Relaxed structures: MgSeO

In MgSeO, one O atom in 8 (site 2 of 2) was replaced by N or P. All runs used one cell of 24 atoms, in which the atoms and the lattice relaxed.

MgSeO (R3), relaxed in PBE (Quantum ESPRESSO):
{"group": "R3", "cell": {"a": 8.003, "c": 9.909}, "sites": [["Mg", "3a", 0, 0, 0.9555], ["Mg", "9b", 0.1255, 0.7415, 0.3351], ["O", "3a", 0, 0, 0.6107], ["O", "9b", 0.0374, 0.7782, 0.8673], ["Se", "3a", 0, 0, 0.4156], ["Se", "9b", 0.0855, 0.3875, 0.8036]]}

N substituting for O (site 2 of 2) in MgSeO (R3), 1 in 8, spin-polarized, relaxed in PBE (Quantum ESPRESSO) (doubtful):
{"group": "R3", "cell": {"a": 8.019, "c": 19.856}, "sites": [["Mg", "3a", 0, 0, 0.4753], ["Mg", "3a", 0, 0, 0.9766], ["Mg", "9b", 0.051, 0.4579, 0.0013], ["Mg", "9b", 0.0511, 0.4608, 0.5006], ["N", "3a", 0, 0, 0.3064], ["O", "3a", 0, 0, 0.8049], ["O", "9b", 0.1103, 0.404, 0.1011], ["O", "9b", 0.112, 0.4087, 0.5996], ["Se", "3a", 0, 0, 0.2135], ["Se", "3a", 0, 0, 0.7074], ["Se", "9b", 0.0315, 0.7556, 0.0685], ["Se", "9b", 0.0335, 0.7569, 0.5675]]}
